WRu3O8 (C2/m)

The starting structure is that of RuO2 (P4_2/mnm), with 1/4 of the Ru replaced by W in one ordered arrangement.

The geometry is from PBEsol (VASP, 520 eV cutoff) under symmetry constraints. Values from the machine-learned potential PET-OMAD-S follow a separate relaxation.

Computing times, on virtual CPUs of a shared Intel Xeon server
Method | k-points | One run
PBEsol (VASP) | 6×6×7 | not given
r2SCAN (GPAW) | 6×6×7 | 9.5 min on 8 CPUs
PET-OMAD-S | n/a | under 1 s on 1 CPU
One run is the wall time to compute the 12-atom cell from scratch, at fixed geometry with those k-points, plus any analysis of its bands, orbitals and charges, which differs between methods.

A machine-learned potential finds that this structure, once disturbed, distorts and gains at least 12 meV per atom. The density of states is a broadened average over interpolated bands, and can be 20% or more from the value at the Fermi level itself.

Property | PBEsol | PET-OMAD-S
Formation energy (eV/atom) | −1.407 | n/a
Volume per atom (Å³) | 10.56 | 10.58
Bulk modulus (GPa) | n/a | 262
Density of states within 0.4 eV of E_F (states/eV per atom) | 0.55 | n/a

It has no band gap in PBEsol, and the states at the Fermi level are mainly Ru d and O p. The tight-binding model GFN1-xTB has no result, as it failed a test of convergence.

At 0 K, PET-OMAD-S finds it unstable, with imaginary vibration at the zone centre (down to 194i cm⁻¹).

The crystal is monoclinic (C2/m). Its primitive cell in POSCAR format:
WRu3O8
1.0
-0.0368 4.7401 -2.8213
-0.0368 4.7401 2.8213
4.7382 0.0002 0
O Ru W
8 3 1
Direct
0.657 0.1362 0.2076
0.343 0.8638 0.7924
0.356 0.356 0.7078
0.1454 0.1454 0.2866
0.1362 0.657 0.2076
0.8638 0.343 0.7924
0.8546 0.8546 0.7134
0.644 0.644 0.2922
0.5 0 0.5
0 0.5 0.5
0.5 0.5 0
0 0 0